Relaxed structures: HfNb3O8

Biaxial strain was applied to HfNb3O8 in the (001) plane. Positive strain is tensile. Indices refer to the conventional cell of the ordered crystal (Immm). On the tetragonal axes of the simpler crystal in which Nb and Hf aren't told apart, (001) is of the type {110}. The atoms and the rest of the lattice relaxed, so that the only stress is the imposed one.

HfNb3O8 (Immm), -1% biaxial strain in the (001) plane, relaxed in PBE (Quantum ESPRESSO):
{"group": "Immm", "cell": {"a": 6.06, "b": 6.796, "c": 6.999}, "sites": [["Hf", "2b", 0, 0.5, 0.5], ["Nb", "2a", 0, 0, 0], ["Nb", "4f", 0.2387, 0, 0.5], ["O", "4i", 0, 0, 0.2879], ["O", "4j", 0, 0.5, 0.1996], ["O", "8n", 0.2423, 0.2041, 0]]}

HfNb3O8 (Immm), -2% biaxial strain in the (001) plane, relaxed in PBE (Quantum ESPRESSO):
{"group": "Immm", "cell": {"a": 5.999, "b": 6.727, "c": 7.035}, "sites": [["Hf", "2b", 0, 0.5, 0.5], ["Nb", "2a", 0, 0, 0], ["Nb", "4f", 0.2363, 0, 0.5], ["O", "4i", 0, 0, 0.285], ["O", "4j", 0, 0.5, 0.2011], ["O", "8n", 0.2415, 0.2051, 0]]}

HfNb3O8 (Immm), -3% biaxial strain in the (001) plane, relaxed in PBE (Quantum ESPRESSO):
{"group": "Immm", "cell": {"a": 5.938, "b": 6.658, "c": 7.067}, "sites": [["Hf", "2b", 0, 0.5, 0.5], ["Nb", "2a", 0, 0, 0], ["Nb", "4f", 0.2347, 0, 0.5], ["O", "4i", 0, 0, 0.283], ["O", "4j", 0, 0.5, 0.2025], ["O", "8n", 0.2409, 0.2058, 0]]}

HfNb3O8 (Immm), -3% biaxial strain in the (001) plane, other dimensions held, relaxed in PBE (Quantum ESPRESSO):
{"group": "Immm", "cell": {"a": 5.938, "b": 6.658, "c": 6.963}, "sites": [["Hf", "2b", 0, 0.5, 0.5], ["Nb", "2a", 0, 0, 0], ["Nb", "4f", 0.236, 0, 0.5], ["O", "4i", 0, 0, 0.2843], ["O", "4j", 0, 0.5, 0.2018], ["O", "8n", 0.2412, 0.2059, 0]]}
